Relaxed structures: Ga2TeSe

In Ga2TeSe, every Ga atom was replaced by Al or In. Each began in the structure of Ga2TeSe, and the atoms and the lattice relaxed within its symmetry.

Ga2TeSe (R3m), relaxed in PBEsol+D3 (SIESTA):
{"group": "R3m", "cell": {"a": 3.934, "c": 24.044}, "sites": [["Ga", "3a", 0, 0, 0.0524], ["Ga", "3a", 0, 0, 0.9518], ["Se", "3a", 0, 0, 0.4319], ["Te", "3a", 0, 0, 0.2299]]}

Al2TeSe (R3m), relaxed in rev-vdW-DF2 (Quantum ESPRESSO):
{"group": "R3m", "cell": {"a": 3.938, "c": 25.267}, "sites": [["Al", "3a", 0, 0, 0.0533], ["Al", "3a", 0, 0, 0.9517], ["Se", "3a", 0, 0, 0.4298], ["Te", "3a", 0, 0, 0.2312]]}

Al2TeSe (R3m), relaxed in LDA (GPAW):
{"group": "R3m", "cell": {"a": 3.87, "c": 24.742}, "sites": [["Al", "3a", 0, 0, 0.049], ["Al", "3a", 0, 0, 0.946], ["Se", "3a", 0, 0, 0.5688], ["Te", "3a", 0, 0, 0.7703]]}

Al2TeSe (R3m), relaxed in r2SCAN+rVV10 (VASP):
{"group": "R3m", "cell": {"a": 3.919, "c": 25.382}, "sites": [["Al", "3a", 0, 0, 0.0531], ["Al", "3a", 0, 0, 0.952], ["Se", "3a", 0, 0, 0.4284], ["Te", "3a", 0, 0, 0.2324]]}

Al2TeSe (R3m), relaxed in PBEsol+D3 (SIESTA):
{"group": "R3m", "cell": {"a": 3.904, "c": 24.944}, "sites": [["Al", "3a", 0, 0, 0.0487], ["Al", "3a", 0, 0, 0.9464], ["Se", "3a", 0, 0, 0.5689], ["Te", "3a", 0, 0, 0.7701]]}

In2TeSe (R3m), relaxed in rev-vdW-DF2 (Quantum ESPRESSO):
{"group": "R3m", "cell": {"a": 4.214, "c": 25.745}, "sites": [["In", "3a", 0, 0, 0.0521], ["In", "3a", 0, 0, 0.9433], ["Se", "3a", 0, 0, 0.5631], ["Te", "3a", 0, 0, 0.7755]]}

In2TeSe (R3m), relaxed in LDA (GPAW):
{"group": "R3m", "cell": {"a": 4.118, "c": 24.898}, "sites": [["In", "3a", 0, 0, 0.0571], ["In", "3a", 0, 0, 0.9474], ["Se", "3a", 0, 0, 0.4382], ["Te", "3a", 0, 0, 0.2233]]}

In2TeSe (R3m), relaxed in r2SCAN+rVV10 (VASP):
{"group": "R3m", "cell": {"a": 4.175, "c": 25.982}, "sites": [["In", "3a", 0, 0, 0.0559], ["In", "3a", 0, 0, 0.9488], ["Se", "3a", 0, 0, 0.4351], ["Te", "3a", 0, 0, 0.2263]]}

In2TeSe (R3m), relaxed in PBEsol+D3 (SIESTA):
{"group": "R3m", "cell": {"a": 4.17, "c": 25.154}, "sites": [["In", "3a", 0, 0, 0.057], ["In", "3a", 0, 0, 0.9475], ["Se", "3a", 0, 0, 0.4386], ["Te", "3a", 0, 0, 0.223]]}

Al2TeSe (R3m), held on the lattice of Ga2TeSe, relaxed in r2SCAN+D3(BJ) (VASP):
{"group": "R3m", "cell": {"a": 3.921, "c": 24.714}, "sites": [["Al", "3a", 0, 0, 0.0489], ["Al", "3a", 0, 0, 0.9458], ["Se", "3a", 0, 0, 0.57], ["Te", "3a", 0, 0, 0.7693]]}

Al2TeSe (R3m), held on the lattice of Ga2TeSe, relaxed in rev-vdW-DF2 (Quantum ESPRESSO):
{"group": "R3m", "cell": {"a": 3.961, "c": 24.541}, "sites": [["Al", "3a", 0, 0, 0.0495], ["Al", "3a", 0, 0, 0.9454], ["Se", "3a", 0, 0, 0.5684], ["Te", "3a", 0, 0, 0.7707]]}

Al2TeSe (R3m), held on the lattice of Ga2TeSe, relaxed in LDA (GPAW):
{"group": "R3m", "cell": {"a": 3.885, "c": 24.002}, "sites": [["Al", "3a", 0, 0, 0.0554], ["Al", "3a", 0, 0, 0.9498], ["Se", "3a", 0, 0, 0.4332], ["Te", "3a", 0, 0, 0.2276]]}

Al2TeSe (R3m), held on the lattice of Ga2TeSe, relaxed in r2SCAN+rVV10 (VASP):
{"group": "R3m", "cell": {"a": 3.924, "c": 24.825}, "sites": [["Al", "3a", 0, 0, 0.0541], ["Al", "3a", 0, 0, 0.9511], ["Se", "3a", 0, 0, 0.4299], ["Te", "3a", 0, 0, 0.2308]]}

Al2TeSe (R3m), held on the lattice of Ga2TeSe, relaxed in PBEsol+D3 (SIESTA):
{"group": "R3m", "cell": {"a": 3.934, "c": 24.046}, "sites": [["Al", "3a", 0, 0, 0.0501], ["Al", "3a", 0, 0, 0.9448], ["Se", "3a", 0, 0, 0.5668], ["Te", "3a", 0, 0, 0.7723]]}
